Relaxed structures from a DFT study of N on S's site in CdS (F-43m)

They can include metastable forms and reference structures, such as a clean host or a free molecule. Learned potentials proposed many of the starting structures, and made any amorphous part.

A periodic cell (Cd64NS63, charge +2, atomic moments summing to 0.6 μB), relaxed in r2SCAN:
128
Lattice="-11.755 0 11.755 0 11.755 11.755 -11.755 11.755 0" pbc="T T T"
Cd -3.215 6.149 3.269
Cd -8.458 11.4 3.283
Cd -11.839 14.785 3.537
S -4.346 4.281 4.399
S -7.292 7.309 4.383
S -10.319 10.253 4.412
S -13.275 13.104 4.531
Cd -5.843 5.806 5.858
Cd -14.676 8.777 5.898
Cd -8.788 8.759 5.863
Cd -17.623 11.724 5.905
Cd -11.723 11.674 6.008
Cd -14.721 14.63 6.039
Cd -8.731 14.663 6.011
Cd -11.685 17.661 6.042
S -7.288 4.332 7.297
S -10.293 7.342 7.301
S -4.356 7.293 7.294
S -7.321 10.258 7.303
S -13.221 10.213 7.413
S -16.204 13.172 7.444
S -10.251 13.19 7.383
S -13.193 16.131 7.38
Cd -8.705 5.918 8.664
Cd -2.981 11.642 8.663
Cd -14.657 5.844 8.819
Cd -17.612 8.8 8.837
Cd -5.836 8.774 8.761
Cd -8.761 11.701 8.833
Cd -20.568 11.757 8.832
Cd -14.68 17.621 8.847
Cd -11.729 8.747 8.866
Cd -14.677 11.715 8.863
Cd -17.689 14.658 8.91
Cd -11.724 14.664 8.862
Cd -5.804 14.668 8.868
Cd -8.772 17.618 8.864
S -10.214 4.408 10.017
S -7.311 7.322 10.242
S -4.386 10.247 10.241
S -16.151 10.249 10.331
S -10.255 10.244 10.289
S -13.198 13.189 10.302
S -7.306 13.192 10.289
S -16.154 16.134 10.297
S -10.251 16.137 10.3
S -13.195 19.094 10.296
S -13.177 7.242 10.355
S -19.202 13.233 10.398
Cd -11.509 5.825 11.619
Cd -2.883 14.449 11.618
Cd -11.809 0.2 11.735
Cd -9.013 2.994 11.745
Cd -14.623 8.807 11.747
Cd -8.759 8.788 11.731
Cd -5.848 11.698 11.731
Cd -17.604 11.789 11.737
Cd -17.638 17.605 11.747
Cd -5.867 17.563 11.746
Cd -8.848 20.545 11.737
Cd -14.663 20.581 11.746
Cd -11.707 11.735 11.756
Cd -8.797 14.646 11.755
Cd -14.661 14.681 11.755
Cd -11.741 17.601 11.754
N -11.07 2.252 12.507
S -12.24 3.418 12.774
S -16.109 7.291 13.192
S -10.239 7.293 13.206
S -19.065 10.248 13.187
S -7.302 10.239 13.214
S -13.189 10.266 13.223
S -16.136 13.207 13.226
S -10.251 13.188 13.234
S -4.356 13.178 13.204
S -19.168 16.107 13.183
S -13.206 16.144 13.229
S -7.329 16.127 13.221
S -16.158 19.099 13.193
S -10.269 19.074 13.224
S -13.167 22.11 13.179
Cd -17.587 8.771 14.647
Cd -11.687 8.818 14.638
Cd -5.876 14.629 14.637
Cd -17.61 14.712 14.626
Cd -11.769 20.553 14.622
Cd -14.664 11.739 14.688
Cd -8.771 11.712 14.673
Cd -11.732 14.671 14.679
Cd -14.69 17.633 14.662
Cd -8.799 17.604 14.687
Cd -20.485 17.657 14.688
Cd -17.6 20.545 14.708
Cd -14.711 23.432 14.685
S -16.127 10.229 16.139
S -10.232 10.233 16.141
S -13.201 13.2 16.149
S -7.294 13.171 16.139
S -10.263 16.139 16.148
S -16.178 16.167 16.122
S -13.226 19.119 16.12
S -13.088 7.285 16.157
S -19.068 13.258 16.169
S -19.067 19.089 16.198
S -16.146 22.01 16.196
S -21.913 16.218 16.288
Cd -14.623 8.781 17.614
Cd -17.573 11.726 17.62
Cd -11.711 11.723 17.575
Cd -14.696 14.689 17.563
Cd -8.783 14.652 17.573
Cd -11.748 17.637 17.561
Cd -17.59 17.618 17.655
Cd -20.536 20.568 17.661
S -10.235 13.174 19.037
S -13.248 16.188 19.011
S -13.149 10.225 19.053
S -16.159 13.232 19.056
S -16.138 19.079 19.142
S -19.087 22.03 19.148
S -19.027 16.16 19.17
S -21.984 19.144 19.2
Cd -11.75 14.691 20.379
Cd -23.471 20.63 20.664
S -13.227 13.153 21.766
S -16.057 16.116 22.11
S -19.063 19.091 22.085
S -22.047 22.141 22.15

A periodic cell (Cd27NS26, atomic moments summing to 0.7 μB), relaxed in r2SCAN:
54
Lattice="-8.8163 0 8.8163 0 8.8163 8.8163 -8.8163 8.8163 0" pbc="T T T"
Cd -2.9 2.948 0.087
Cd -5.824 5.856 0.066
Cd -5.853 2.914 2.962
Cd -2.911 5.848 2.953
Cd -8.753 5.866 2.981
Cd -11.742 8.819 2.994
S -4.389 4.375 4.432
S -7.294 7.374 4.387
S -10.234 10.264 4.422
Cd -2.971 8.809 5.842
Cd -8.76 2.951 5.885
Cd -11.716 5.868 5.921
Cd -5.866 5.881 5.874
Cd -14.642 8.823 5.892
Cd -8.791 8.775 5.903
Cd -11.743 11.724 5.904
Cd -5.83 11.749 5.923
Cd -8.792 14.623 5.857
S -7.295 4.371 7.377
S -10.246 7.31 7.405
S -4.378 7.323 7.365
S -13.242 10.286 7.407
S -7.318 10.253 7.371
S -10.271 13.199 7.373
Cd -0.225 8.569 8.585
Cd -11.756 8.8 8.836
Cd -5.866 8.782 8.843
Cd -8.802 11.722 8.833
Cd -11.788 14.63 8.845
Cd -8.795 5.809 8.866
Cd -14.861 11.595 8.967
S -13.215 7.346 10.34
S -7.317 7.299 10.321
S -4.386 10.243 10.31
S -10.271 10.257 10.312
S -13.253 13.15 10.286
S -7.327 13.187 10.307
S -10.28 16.122 10.328
S -10.215 4.336 10.376
N -15.93 10.469 10.513
Cd -14.79 8.961 11.614
Cd -17.447 11.534 11.676
Cd -8.8 8.784 11.766
Cd -11.737 11.759 11.774
Cd -14.671 14.642 11.789
S -7.328 10.248 13.243
S -13.234 10.279 13.21
S -16.145 13.142 13.232
S -10.253 13.214 13.245
S -10.263 7.317 13.259
S -13.2 16.12 13.253
S -10.289 10.301 16.155
S -13.175 13.201 16.218
S -16.113 16.113 16.174

A periodic cell (Cd27NS26, charge +3, net moment 2 μB), relaxed in HSE06:
54
Lattice="-8.8163 0 8.8163 0 8.8163 8.8163 -8.8163 8.8163 0" pbc="T T T"
Cd -5.924 5.867 0.059
Cd -3.213 6.163 3.271
Cd -5.686 8.628 3.279
Cd -8.836 11.778 3.9
S -4.403 4.355 4.413
S -7.437 7.362 4.427
S -10.438 10.172 4.619
Cd -5.862 5.901 5.827
Cd -8.848 8.77 6.03
Cd -5.833 11.779 6.042
Cd -11.862 11.77 6.056
Cd -8.834 14.804 6.057
S -7.354 4.406 7.194
S -4.434 7.377 7.305
S -10.351 7.288 7.434
S -13.302 10.231 7.428
S -7.361 10.285 7.389
S -10.308 13.24 7.377
Cd -8.497 6.109 8.542
Cd -3.162 11.437 8.553
Cd -5.915 3.003 8.711
Cd -2.982 5.924 8.798
Cd -5.881 8.818 8.835
Cd -8.842 11.774 8.832
Cd -11.746 8.859 8.875
N -7.919 2.045 9.624
S -8.999 3.087 10.071
S -13.296 13.212 10.227
S -10.278 16.233 10.228
S -7.341 7.339 10.318
S -13.268 7.38 10.328
S -10.296 10.304 10.302
S -4.409 10.274 10.318
S -7.379 13.227 10.298
Cd -8.82 8.87 11.731
Cd -11.782 11.804 11.687
Cd -5.925 11.774 11.731
Cd -14.652 14.704 11.733
Cd -8.857 14.731 11.688
Cd -11.769 17.591 11.734
S -10.338 13.275 13.141
S -10.229 7.347 13.235
S -7.337 10.278 13.198
S -13.247 10.383 13.242
S -13.222 16.153 13.222
S -16.049 13.373 13.445
Cd -8.852 11.81 14.513
Cd -11.777 8.817 14.636
Cd -5.878 8.823 14.647
Cd -11.757 14.693 14.667
S -10.283 10.302 16.004
S -16.112 16.238 16.245
S -13.172 13.281 16.257
Cd -8.891 8.852 17.515

A periodic cell (Cd27NS26, charge +2, net moment 1 μB), relaxed in HSE06:
54
Lattice="-8.8163 0 8.8163 0 8.8163 8.8163 -8.8163 8.8163 0" pbc="T T T"
Cd -3.2 6.134 3.239
Cd -5.683 8.616 3.246
Cd -8.893 11.863 3.638
S -4.388 4.333 4.389
S -7.441 7.368 4.395
S -10.376 10.21 4.609
Cd -5.872 5.892 5.79
Cd -5.879 0.02 5.893
Cd -11.727 5.864 5.923
Cd -8.829 8.757 6.05
Cd -11.858 11.755 6.066
Cd -5.8 11.765 6.069
Cd -8.806 14.798 6.066
S -7.337 4.394 7.12
S -4.437 7.353 7.269
S -7.348 10.279 7.407
S -10.305 13.241 7.39
S -10.272 7.242 7.498
S -13.331 10.279 7.491
Cd -8.58 5.819 8.742
Cd -8.88 0.195 8.783
Cd -6.077 2.997 8.823
Cd -2.99 5.93 8.803
Cd -5.862 8.794 8.823
Cd -11.727 8.852 8.837
Cd -2.86 11.526 8.754
Cd -8.837 11.769 8.843
Cd -5.906 14.665 8.833
N -8.105 2.212 9.551
S -9.256 3.357 9.903
S -13.32 13.231 10.232
S -10.296 16.259 10.222
S -7.32 7.307 10.302
S -13.255 7.368 10.305
S -10.296 10.294 10.31
S -4.378 10.251 10.292
S -7.364 13.227 10.3
Cd -8.796 8.83 11.705
Cd -5.898 11.73 11.696
Cd -11.796 11.819 11.672
Cd -8.88 14.738 11.661
Cd -14.644 14.726 11.791
Cd -11.768 17.607 11.784
S -10.345 13.281 13.133
S -10.217 7.312 13.213
S -7.316 10.246 13.174
S -13.257 10.372 13.215
S -13.2 16.154 13.296
S -16.056 13.323 13.443
Cd -8.846 11.781 14.482
Cd -11.79 8.793 14.608
S -10.293 10.267 15.916
S -13.106 13.212 16.318
S -16.146 16.268 16.298

A periodic cell (Cd27NS26, charge +1), relaxed in HSE06:
54
Lattice="-8.8163 0 8.8163 0 8.8163 8.8163 -8.8163 8.8163 0" pbc="T T T"
Cd -11.745 8.818 2.99
Cd -3.141 6.086 3.2
Cd -5.669 8.614 3.259
Cd -8.519 11.469 3.337
S -4.375 4.324 4.373
S -7.424 7.354 4.408
S -10.298 10.215 4.579
Cd -5.843 5.87 5.802
Cd -5.901 0.038 5.925
Cd -11.756 5.891 5.898
Cd -11.804 11.738 6.021
Cd -8.792 14.752 6.024
Cd -8.843 8.749 6.056
Cd -5.812 11.789 6.059
S -7.336 4.395 7.111
S -4.412 7.342 7.272
S -7.329 10.261 7.41
S -10.301 13.239 7.401
S -10.306 7.257 7.491
S -13.371 10.342 7.5
Cd -8.686 5.747 8.745
Cd -2.984 5.919 8.836
Cd -5.843 8.777 8.837
Cd -11.773 8.885 8.81
Cd -8.824 11.758 8.833
Cd -5.941 14.716 8.809
Cd -8.848 0.378 8.919
Cd -6.267 2.964 8.925
N -8.17 2.281 9.941
S -9.442 3.553 9.921
S -13.346 13.214 10.227
S -10.287 16.273 10.23
S -7.331 7.275 10.26
S -13.247 7.363 10.306
S -10.298 10.289 10.3
S -4.343 10.26 10.257
S -7.357 13.23 10.293
Cd -8.773 8.809 11.671
Cd -5.87 11.716 11.667
Cd -11.804 11.824 11.66
Cd -8.88 14.742 11.659
Cd -14.684 14.692 11.804
S -7.315 10.249 13.147
S -10.353 13.286 13.133
S -10.204 7.313 13.198
S -13.238 10.367 13.232
S -13.24 16.177 13.281
S -16.092 13.244 13.397
Cd -8.838 11.782 14.486
Cd -11.753 8.782 14.622
S -10.274 10.271 15.921
S -13.135 13.247 16.303
S -16.215 16.313 16.313
Cd -11.631 11.621 17.55

A periodic cell (Cd27NS26, charge -1), relaxed in HSE06:
54
Lattice="-8.8163 0 8.8163 0 8.8163 8.8163 -8.8163 8.8163 0" pbc="T T T"
Cd -8.822 5.912 2.945
Cd -11.721 8.82 2.944
S -4.407 4.409 4.406
S -7.321 7.382 4.373
S -10.246 10.314 4.375
Cd -8.821 8.819 5.846
Cd -8.817 2.95 5.913
Cd -11.752 5.882 5.879
Cd -5.901 5.888 5.876
Cd -14.684 8.819 5.905
Cd -11.752 11.745 5.878
S -4.407 7.348 7.347
S -7.345 10.283 7.338
S -10.281 13.225 7.349
S -7.308 4.368 7.387
S -10.277 7.344 7.351
S -13.255 10.311 7.382
Cd -11.717 2.949 8.814
Cd -8.816 5.848 8.811
Cd -14.686 5.911 8.808
Cd -11.78 8.819 8.809
Cd -5.88 8.823 8.816
Cd -8.813 11.756 8.816
Cd -11.755 14.703 8.839
Cd -17.421 9.033 9.022
Cd -14.904 11.549 9.03
S -10.241 4.368 10.32
S -7.346 7.337 10.284
S -13.255 7.381 10.308
N -16.156 10.28 10.283
S -10.291 10.284 10.285
S -4.398 10.282 10.286
S -13.259 13.187 10.255
S -7.346 13.23 10.285
S -10.248 16.196 10.261
Cd -14.9 9.03 11.544
Cd -17.412 11.55 11.54
Cd -11.75 5.887 11.729
Cd -8.814 8.825 11.75
Cd -11.789 11.764 11.756
Cd -5.88 11.758 11.752
Cd -14.691 14.668 11.754
S -10.281 7.348 13.224
S -13.261 10.253 13.185
S -7.346 10.282 13.233
S -16.19 13.187 13.186
S -10.283 13.214 13.223
S -13.224 16.159 13.22
Cd -11.754 8.849 14.691
Cd -14.69 11.763 14.658
Cd -17.607 14.701 14.69
S -10.244 10.251 16.202
S -13.223 13.213 16.164
S -16.184 16.196 16.196

A periodic cell (Cd27NS26, net moment 1 μB), relaxed in HSE06:
54
Lattice="-8.8163 0 8.8163 0 8.8163 8.8163 -8.8163 8.8163 0" pbc="T T T"
Cd -2.906 0.014 2.919
Cd -8.821 5.888 2.939
S -10.198 10.323 4.325
S -4.403 4.387 4.407
S -7.326 7.356 4.383
Cd -5.889 0.013 5.901
Cd -11.753 5.888 5.876
Cd -5.872 5.875 5.877
Cd -0.002 5.875 5.873
Cd -8.802 8.828 5.851
Cd -11.755 11.738 5.875
S -4.408 7.339 7.348
S -10.301 7.386 7.335
S -7.34 10.285 7.339
S -10.285 13.203 7.344
S -7.359 4.387 7.38
S -13.307 10.325 7.429
Cd -11.731 2.932 8.798
Cd -14.686 5.888 8.811
Cd -8.833 5.914 8.798
Cd -2.94 5.875 8.814
Cd -11.786 8.83 8.832
Cd -5.875 8.827 8.813
Cd -8.809 11.755 8.821
Cd -17.468 8.936 8.96
Cd -14.89 11.704 8.994
S -10.24 4.38 10.277
S -7.344 7.348 10.285
S -13.255 7.362 10.311
N -16.159 10.189 10.281
S -10.292 10.286 10.289
S -4.397 10.286 10.28
S -13.263 13.197 10.292
S -7.345 13.225 10.284
S -10.251 16.177 10.258
Cd -14.858 8.936 11.607
Cd -17.437 11.705 11.577
Cd -5.883 11.755 11.746
Cd -11.752 5.875 11.753
Cd -5.857 5.915 11.768
Cd -8.817 8.827 11.754
Cd -11.776 11.748 11.769
S -10.282 7.338 13.22
S -13.262 10.239 13.186
S -7.349 10.286 13.231
S -16.144 13.202 13.191
S -10.29 13.216 13.223
S -13.204 16.202 13.236
Cd -11.754 8.825 14.691
Cd -14.672 11.748 14.677
Cd -8.834 11.751 14.707
S -10.242 10.239 16.2
S -13.216 13.216 16.162
S -16.181 16.172 16.187

A periodic cell (Cd27NS26, charge +3, net moment 2 μB), relaxed in DD-RSH-CAM:
54
Lattice="-8.8163 0 8.8163 0 8.8163 8.8163 -8.8163 8.8163 0" pbc="T T T"
Cd -5.921 5.867 0.059
Cd -3.201 6.151 3.255
Cd -5.694 8.636 3.269
Cd -8.833 11.775 3.886
S -4.4 4.354 4.41
S -7.436 7.364 4.428
S -10.44 10.173 4.623
Cd -5.863 5.897 5.827
Cd -8.854 8.768 6.031
Cd -5.831 11.785 6.043
Cd -11.866 11.766 6.058
Cd -8.83 14.808 6.058
S -7.355 4.403 7.193
S -4.435 7.379 7.303
S -10.351 7.283 7.439
S -13.308 10.229 7.433
S -7.361 10.285 7.385
S -10.307 13.24 7.373
Cd -8.508 6.093 8.556
Cd -3.146 11.447 8.566
Cd -5.913 3.011 8.71
Cd -2.981 5.923 8.797
Cd -5.882 8.819 8.838
Cd -8.842 11.774 8.831
Cd -11.746 8.856 8.875
N -7.925 2.051 9.62
S -9.003 3.092 10.067
S -13.296 13.213 10.229
S -10.279 16.233 10.229
S -7.343 7.337 10.318
S -13.27 7.382 10.328
S -10.296 10.304 10.302
S -4.407 10.277 10.318
S -7.378 13.227 10.298
Cd -8.819 8.868 11.731
Cd -11.782 11.803 11.688
Cd -5.924 11.772 11.731
Cd -14.656 14.703 11.736
Cd -8.856 14.73 11.689
Cd -11.768 17.595 11.737
S -10.34 13.278 13.14
S -10.228 7.344 13.233
S -7.337 10.278 13.198
S -13.249 10.383 13.243
S -13.221 16.152 13.22
S -16.05 13.375 13.449
Cd -8.853 11.81 14.51
Cd -11.772 8.818 14.635
Cd -5.876 8.821 14.645
Cd -11.758 14.693 14.668
S -10.28 10.304 16.003
S -13.166 13.281 16.262
S -16.109 16.245 16.251
Cd -8.898 8.852 17.514

A periodic cell (Cd27NS26, charge +2, net moment 1 μB), relaxed in DD-RSH-CAM:
54
Lattice="-8.8163 0 8.8163 0 8.8163 8.8163 -8.8163 8.8163 0" pbc="T T T"
Cd -11.767 8.795 2.972
Cd -3.188 6.122 3.222
Cd -5.693 8.625 3.234
Cd -8.901 11.87 3.629
S -4.385 4.333 4.386
S -7.441 7.37 4.395
S -10.376 10.21 4.615
Cd -5.873 5.888 5.79
Cd -5.879 0.019 5.892
Cd -11.726 5.863 5.925
Cd -8.832 8.753 6.053
Cd -11.862 11.751 6.067
Cd -5.797 11.767 6.071
Cd -8.803 14.801 6.068
S -7.34 4.393 7.12
S -4.437 7.354 7.266
S -7.348 10.28 7.405
S -10.305 13.241 7.387
S -10.271 7.237 7.503
S -13.336 10.276 7.496
Cd -8.587 5.809 8.75
Cd -8.885 0.194 8.783
Cd -6.075 3.003 8.82
Cd -2.99 5.929 8.801
Cd -11.727 8.849 8.837
Cd -5.863 8.794 8.824
Cd -2.852 11.531 8.761
Cd -8.837 11.769 8.843
Cd -5.904 14.665 8.834
N -8.104 2.213 9.545
S -9.254 3.357 9.903
S -13.321 13.233 10.233
S -10.297 16.261 10.223
S -7.322 7.305 10.3
S -13.256 7.37 10.304
S -10.296 10.294 10.31
S -4.376 10.252 10.29
S -7.364 13.228 10.299
Cd -8.796 8.828 11.705
Cd -5.896 11.729 11.696
Cd -11.797 11.817 11.672
Cd -8.879 14.738 11.661
Cd -14.649 14.725 11.795
S -10.347 13.284 13.131
S -10.217 7.309 13.21
S -7.315 10.245 13.173
S -13.259 10.371 13.214
S -13.199 16.153 13.296
S -16.056 13.323 13.448
Cd -8.846 11.782 14.479
Cd -11.786 8.794 14.608
S -10.291 10.27 15.918
S -13.101 13.213 16.323
S -16.143 16.273 16.303

A periodic cell (Cd27NS26, charge +1), relaxed in DD-RSH-CAM:
54
Lattice="-8.8163 0 8.8163 0 8.8163 8.8163 -8.8163 8.8163 0" pbc="T T T"
Cd -11.745 8.819 2.99
Cd -3.121 6.066 3.18
Cd -5.679 8.623 3.244
Cd -8.522 11.472 3.335
S -4.373 4.326 4.371
S -7.424 7.358 4.406
S -10.299 10.214 4.582
Cd -5.845 5.867 5.803
Cd -5.901 0.038 5.926
Cd -11.756 5.89 5.899
Cd -11.807 11.738 6.022
Cd -8.793 14.755 6.025
Cd -8.845 8.745 6.058
Cd -5.809 11.79 6.061
S -7.339 4.394 7.113
S -4.412 7.343 7.27
S -7.329 10.262 7.408
S -10.302 13.239 7.4
S -10.309 7.255 7.495
S -13.376 10.344 7.504
Cd -8.689 5.743 8.75
Cd -2.984 5.918 8.835
Cd -5.843 8.776 8.836
Cd -11.775 8.884 8.811
Cd -8.824 11.758 8.833
Cd -5.941 14.717 8.81
Cd -8.85 0.382 8.92
Cd -6.271 2.966 8.925
N -8.163 2.275 9.946
S -9.433 3.544 9.92
S -13.349 13.213 10.226
S -10.286 16.276 10.228
S -7.331 7.275 10.259
S -13.245 7.362 10.307
S -10.298 10.289 10.3
S -4.343 10.26 10.256
S -7.356 13.231 10.293
Cd -8.774 8.807 11.672
Cd -5.868 11.716 11.668
Cd -11.806 11.823 11.66
Cd -8.88 14.743 11.659
Cd -14.685 14.692 11.804
S -7.314 10.249 13.146
S -10.354 13.287 13.131
S -10.205 7.312 13.197
S -13.241 10.367 13.231
S -13.24 16.178 13.281
S -16.091 13.245 13.4
Cd -8.838 11.781 14.485
Cd -11.75 8.784 14.623
S -10.273 10.273 15.923
S -13.133 13.249 16.307
S -16.217 16.318 16.317
Cd -11.627 11.623 17.556

A periodic cell (Cd27NS26, charge -1), relaxed in DD-RSH-CAM:
54
Lattice="-8.8163 0 8.8163 0 8.8163 8.8163 -8.8163 8.8163 0" pbc="T T T"
Cd -8.822 5.912 2.945
Cd -11.721 8.82 2.944
S -4.407 4.409 4.406
S -7.321 7.382 4.373
S -10.246 10.314 4.375
Cd -8.821 8.819 5.846
Cd -8.817 2.95 5.913
Cd -11.752 5.882 5.879
Cd -5.901 5.888 5.876
Cd -14.684 8.819 5.905
Cd -11.752 11.745 5.878
S -4.407 7.348 7.347
S -7.345 10.283 7.338
S -10.281 13.225 7.349
S -7.308 4.368 7.387
S -10.277 7.344 7.351
S -13.255 10.311 7.382
Cd -11.717 2.949 8.814
Cd -8.816 5.848 8.811
Cd -14.686 5.911 8.808
Cd -11.78 8.819 8.809
Cd -5.88 8.823 8.816
Cd -8.813 11.756 8.816
Cd -11.755 14.703 8.839
Cd -17.421 9.033 9.022
Cd -14.904 11.549 9.03
S -10.241 4.368 10.32
S -7.346 7.337 10.284
S -13.255 7.381 10.308
N -16.156 10.28 10.283
S -10.291 10.284 10.285
S -4.398 10.282 10.286
S -13.259 13.187 10.255
S -7.346 13.23 10.285
S -10.248 16.196 10.261
Cd -14.9 9.03 11.544
Cd -17.412 11.55 11.54
Cd -11.75 5.887 11.729
Cd -8.814 8.825 11.75
Cd -11.789 11.764 11.756
Cd -5.88 11.758 11.752
Cd -14.691 14.668 11.754
S -10.281 7.348 13.224
S -13.261 10.253 13.185
S -7.346 10.282 13.233
S -16.19 13.187 13.186
S -10.283 13.214 13.223
S -13.224 16.159 13.22
Cd -11.754 8.849 14.691
Cd -14.69 11.763 14.658
Cd -17.607 14.701 14.69
S -10.244 10.251 16.202
S -13.223 13.213 16.164
S -16.184 16.196 16.196

A periodic cell (Cd27NS26, net moment 1 μB), relaxed in DD-RSH-CAM:
54
Lattice="-8.8163 0 8.8163 0 8.8163 8.8163 -8.8163 8.8163 0" pbc="T T T"
Cd -2.903 0.017 2.918
Cd -8.821 5.887 2.939
Cd -2.934 5.872 2.937
S -10.196 10.328 4.322
S -4.403 4.387 4.408
S -7.325 7.353 4.385
Cd -8.802 8.831 5.848
Cd -5.888 0.016 5.904
Cd -11.753 5.888 5.876
Cd -5.872 5.872 5.879
Cd -0.002 5.872 5.871
Cd -11.754 11.734 5.875
S -4.408 7.339 7.348
S -10.304 7.393 7.332
S -7.34 10.286 7.339
S -10.286 13.204 7.344
S -7.362 4.389 7.381
S -13.309 10.331 7.432
Cd -14.686 5.887 8.811
Cd -8.836 5.92 8.795
Cd -2.942 5.872 8.813
Cd -11.789 8.834 8.832
Cd -5.875 8.826 8.813
Cd -8.809 11.755 8.82
Cd -17.474 8.925 8.953
Cd -14.891 11.711 8.995
S -10.238 4.382 10.274
S -7.345 7.348 10.285
S -13.253 7.359 10.312
N -16.158 10.173 10.281
S -10.291 10.287 10.289
S -4.398 10.287 10.28
S -13.265 13.199 10.295
S -7.345 13.226 10.284
S -10.253 16.175 10.257
Cd -14.852 8.925 11.613
Cd -17.437 11.713 11.578
Cd -5.883 11.755 11.746
Cd -5.853 5.921 11.771
Cd -8.817 8.826 11.754
Cd -11.777 11.746 11.768
S -10.282 7.339 13.22
S -13.263 10.237 13.185
S -7.349 10.287 13.23
S -16.14 13.205 13.189
S -10.29 13.216 13.223
S -13.2 16.209 13.239
Cd -11.754 8.823 14.691
Cd -14.672 11.747 14.677
Cd -8.834 11.749 14.707
S -10.242 10.238 16.2
S -13.216 13.215 16.162
S -16.18 16.169 16.184
Cd -11.731 11.746 17.615

A periodic cell (Cd27NS26, atomic moments summing to 0.7 μB), relaxed in r2SCAN:
54
Lattice="-8.8163 0 8.8163 0 8.8163 8.8163 -8.8163 8.8163 0" pbc="T T T"
Cd -8.834 5.905 2.937
Cd -11.732 8.813 2.918
S -10.21 10.291 4.349
S -4.399 4.389 4.404
S -7.338 7.361 4.396
Cd -5.883 0.008 5.885
Cd -2.943 2.925 5.868
Cd -11.754 5.883 5.89
Cd -5.881 5.883 5.872
Cd -8.816 8.807 5.893
S -4.404 7.345 7.343
S -10.286 13.203 7.335
S -7.346 4.383 7.367
S -10.308 7.362 7.377
S -13.306 10.324 7.415
S -7.346 10.285 7.356
Cd -11.714 2.927 8.815
Cd -14.697 5.915 8.825
Cd -8.825 5.869 8.818
Cd -2.945 5.878 8.809
Cd -11.804 8.836 8.839
Cd -5.88 8.821 8.816
Cd -8.818 11.762 8.823
Cd -17.442 8.972 8.971
Cd -14.956 11.642 9.009
S -13.276 13.18 10.248
S -10.252 16.187 10.244
S -10.233 4.356 10.314
S -7.343 7.334 10.292
S -13.268 7.377 10.331
N -16.156 10.217 10.277
S -10.297 10.29 10.292
S -4.402 10.277 10.29
S -7.354 13.232 10.292
Cd -14.901 8.971 11.617
Cd -17.426 11.661 11.606
Cd -11.757 5.883 11.728
Cd -8.818 8.828 11.743
Cd -5.887 11.76 11.742
Cd -14.671 14.696 11.747
Cd -11.8 11.761 11.753
S -10.286 7.339 13.215
S -13.274 10.254 13.192
S -7.348 10.281 13.224
S -16.142 13.192 13.205
S -10.304 13.219 13.218
S -13.21 16.173 13.234
Cd -8.819 5.882 14.676
Cd -11.758 8.848 14.68
Cd -14.662 11.762 14.709
Cd -8.836 11.762 14.696
S -10.239 10.245 16.194
S -13.211 13.224 16.199
S -16.185 16.179 16.179
